Relaxed structures: HfZrSiGeO8

In HfZrSiGeO8, every Zr atom was replaced by Ti or Sn. Each began in the structure of HfZrSiGeO8, and the atoms and the lattice relaxed within its symmetry.

HfTiSiGeO8 (I-4m2), relaxed in PBEsol (Quantum ESPRESSO):
{"group": "I-4m2", "cell": {"a": 6.497, "c": 6.028}, "sites": [["Ge", "2c", 0, 0.5, 0.25], ["Hf", "2a", 0, 0, 0], ["O", "8i", 0, 0.188, 0.6814], ["O", "8i", 0, 0.3142, 0.0444], ["Si", "2b", 0, 0, 0.5], ["Ti", "2d", 0, 0.5, 0.75]]}

HfSnSiGeO8 (I-4m2), relaxed in PBEsol (Quantum ESPRESSO):
{"group": "I-4m2", "cell": {"a": 6.612, "c": 6.118}, "sites": [["Ge", "2c", 0, 0.5, 0.25], ["Hf", "2a", 0, 0, 0], ["O", "8i", 0, 0.1809, 0.6834], ["O", "8i", 0, 0.3101, 0.0535], ["Si", "2b", 0, 0, 0.5], ["Sn", "2d", 0, 0.5, 0.75]]}

HfTiSiGeO8 (I-4m2), held on the lattice of HfZrSiGeO8, relaxed in PBEsol (Quantum ESPRESSO):
{"group": "I-4m2", "cell": {"a": 6.631, "c": 6.103}, "sites": [["Ge", "2c", 0, 0.5, 0.25], ["Hf", "2a", 0, 0, 0], ["O", "8i", 0, 0.1851, 0.6823], ["O", "8i", 0, 0.3154, 0.0441], ["Si", "2b", 0, 0, 0.5], ["Ti", "2d", 0, 0.5, 0.75]]}
